Crystal record: GeSSe (P2/m)

GeSSe was built from SnSSe (P2/m; itself made from SnSe2 by substitution) by replacing Sn by Ge.

PBE+D3(BJ): plane-wave DFT (our DFT code), gave the structure

Computing times, on virtual CPUs of a shared Intel Xeon (Granite Rapids) server
Method | k-points | One run
PBE+D3(BJ) (our DFT code) | 7×11×6 | 2.3 min on 1 CPU
SCAN (VASP) | 7×11×6 | not given
One run is the wall time to compute the 6-atom cell from scratch, at fixed geometry with those k-points, plus any analysis of its bands, orbitals and charges, which differs between methods.

The density of states is a broadened average over interpolated bands, and can be 20% or more from the value at the Fermi level itself. The orbitals' densities at the program's own Fermi level add up to more than the PBE+D3(BJ) density of states. Two such values in three are over 10% too low, and some by half. The formation energy's elemental references include the S8 molecule.

The crystal is monoclinic (P2/m). Its primitive cell in POSCAR format:
GeSSe
1.0
5.8808 0 0.0307
0 3.5068 0
0.0306 0 6.0742
S Se Ge
2 2 2
Direct
0.7672 0 0.6701
0.2328 0 0.3299
0.2616 0.5 0.8302
0.7384 0.5 0.1698
0 0 0
0 0.5 0.5

Property | PBE+D3(BJ)
Formation energy (eV/atom) | −0.248
Volume per atom (Å³) | 20.88
Bulk modulus (GPa) | 39
Density of states at E_F (states/eV per atom) | 0.12
Shear modulus (GPa) | 23
Highest phonon at Γ (cm⁻¹) | 345

It has no band gap in PBE+D3(BJ), and the states at the Fermi level are mainly Se p and S p.

At 0 K, PBE+D3(BJ) finds no imaginary vibration at the zone centre.